LaCrBC (P41)

The starting structure is that of LaRhC2 (P41), with Rh replaced by Cr, and the C on one of its sites replaced by B.

VASP relaxed the atoms and the lattice in PBE, with PBE PAW potentials (B, C, Cr_pv, La), a 520 eV cutoff, Gaussian smearing of 0.1 eV and 7×7×2 k-points along the computed cell's own vectors. The spins are collinear and spin–orbit coupling is left out, so no moment has an orbital part. An atom's moment is the part within a sphere round it, so the atoms' moments needn't add up to the cell's. In a test, such moments on V to Ni lay typically 0.2 to 0.4 μB from measured ordered moments. In a test, a search of spin orders like the one below ended with antiparallel spins for three in four known antiferromagnets, and with parallel ones for seven in eight ferromagnets.

Computing times, on virtual CPUs of a shared server
Method | k-points | Work | Runs | Total CPU time
PBE (VASP) | 7×7×2 | 1 cell of 16 atoms, relaxed | 6 | 3.9 h
A total includes any relaxation, mostly from another method's geometry, and further runs for band edges, spin states, other properties or references, whose cells and meshes can differ.

The PBE formation energy is against the pure elements, each relaxed by the same method, and has no fitted corrections. In a test on known compounds, such values lay typically 0.05 eV per atom from measured enthalpies, and over 0.18 in one case of ten. It doesn't show whether the crystal is stable against other compounds.

The crystal is tetragonal, P41 (No. 76), with a = 4.047 Å, c = 15.151 Å. These and the sites are of the conventional cell, and the computed one has 16 atoms.

Element | Site | Position | Spin moment in PBE (μB)
B | 4a | 0.3692, 0.1241, 0.2637 | −0.05
C | 4a | 0.3708, 0.3675, 0.3404 | −0.06
Cr | 4a | 0.3657, 0.3761, 0.4716 | 2.10
La | 4a | 0.8706, 0.1314, 0.1181 | −0.01

Property | Method and value
Net spin moment of the 16-atom cell | PBE gives 8.38 μB
Formation energy | PBE gives −0.023 eV/atom
Volume | PBE gives 15.51 Å³ per atom

In PBE the state given has parallel spins, and no gap or one of under 0.1 eV. Its spins started with sizes of 3 μB on Cr. The crystal was first relaxed from a start with parallel spins, and two other patterns of signs were then tried at that geometry. The first state is the one given. The nearest other had antiparallel spins that don't cancel, with a net moment of 4.43 μB for this cell, and lay 10 meV per atom of Cr above it. So small a difference leaves the true order open. The relaxation kept the symmetry of the atoms and their starting spins. Any distortions of under 0.02 Å were then averaged out.